Crystal record: Ag7Cu (P4/mmm)

The starting structure is a calculated one from the Open Quantum Materials Database.

How was it computed?
We optimised the atoms and lattice with plane-wave r2SCAN in our DFT code, keeping the symmetry. For comparison we relaxed it with PBEsol (our DFT code) and the machine-learned potential PET-OMAD-S.

Computing times, on virtual CPUs of a shared AMD EPYC server
Method | k-points | One run
r2SCAN (our DFT code) | 13×13×3 | 57 s on 1 CPU
r2SCAN (VASP) | 13×13×3 | not given
PBEsol (our DFT code) | 13×13×3 | 34 s on 1 CPU
r2SCAN (our DFT code, second run) | 13×13×3 | 34 s on 1 CPU
HSE06 (our DFT code) | 12×12×3 | 38 s on 12 CPUs
PET-OMAD-S | n/a | under 1 s on 1 CPU
One run is the wall time to compute the 8-atom cell from scratch, at fixed geometry with those k-points, plus any analysis of its bands, orbitals and charges, which differs between methods.

The density of states is a broadened average over interpolated bands, and can be 20% or more from the value at the Fermi level itself.

Where are the atoms?
data_Ag7Cu
_symmetry_space_group_name_H-M 'P4/mmm'
_symmetry_Int_Tables_number 123
_cell_length_a 2.874
_cell_length_b 2.874
_cell_length_c 16.043
_cell_angle_alpha 90
_cell_angle_beta 90
_cell_angle_gamma 90
loop_
_atom_site_label
_atom_site_fract_x
_atom_site_fract_y
_atom_site_fract_z
Cu1 0 0 0
Ag1 0 0 0.5
Ag2 0 0 0.2397
Ag3 0.5 0.5 0.1093
Ag4 0.5 0.5 0.3699

What does the calculation predict?
Property | r2SCAN | PBEsol | PET-OMAD-S
Formation energy (eV/atom) | 0.032 | 0.028 | 0.027
Volume per atom (Å³) | 16.56 | 16.00 | 15.96
Bulk modulus (GPa) | n/a | 123 | 117
Density of states at E_F (states/eV per atom) | 0.27 | 0.27 | n/a
Highest phonon at Γ (cm⁻¹) | n/a | 199 | 201

It has no band gap in r2SCAN. It has none in HSE06 either.

What is known of its stability?
At 0 K, PBEsol finds no imaginary vibration at the zone centre. In r2SCAN it is unstable against its elements.